Crystal record: ZrMoTe8 (P422)

The starting structure is that of NbTe4 (P4/mcc), with Nb replaced by equal parts of Zr and Mo in one ordered arrangement.

We optimised the atoms and lattice with plane-wave PBEsol in GPAW, keeping the symmetry. For comparison we relaxed it with the machine-learned potential PET-OMAD-S.

Computing times, on virtual CPUs of a shared server
Method | k-points | One run
PBEsol (GPAW) | 5×5×5 | 1.9 min on 2 CPUs
PET-OMAD-S | n/a | under 1 s on 1 CPU
One run is the wall time to compute the 10-atom cell from scratch, at fixed geometry with those k-points, plus any analysis of its bands, orbitals and charges, which differs between methods.

The density of states is a broadened average over interpolated bands, and can be 20% or more from the value at the Fermi level itself.

Formation energy (eV/atom): PBEsol gives −0.369, PET-OMAD-S gives −0.365
Volume per atom (Å³): PBEsol gives 28.50, PET-OMAD-S gives 28.97
Bulk modulus (GPa): PET-OMAD-S gives 35
Density of states at E_F (states/eV per atom): PBEsol gives 0.28
Highest phonon at Γ (cm⁻¹): PBEsol gives 220, PET-OMAD-S gives 217

It has no band gap in PBEsol, and the states at the Fermi level are mainly Te p and Mo d.

At 0 K, PBEsol finds no imaginary vibration at the zone centre, though PET-OMAD-S finds a vibration that is very soft or unstable.

The crystal is tetragonal (P422). Its primitive cell in extended XYZ format, in Å:
10
Lattice="6.4462 0 0 0 6.4462 0 0 0 6.8586" pbc="T T T"
Zr 0 0 0
Mo 0 0 3.429
Te 2.111 5.503 1.812
Te 0.943 4.335 5.046
Te 5.503 2.111 5.046
Te 2.111 0.943 5.046
Te 5.503 4.335 1.812
Te 4.335 0.943 1.812
Te 0.943 2.111 1.812
Te 4.335 5.503 5.046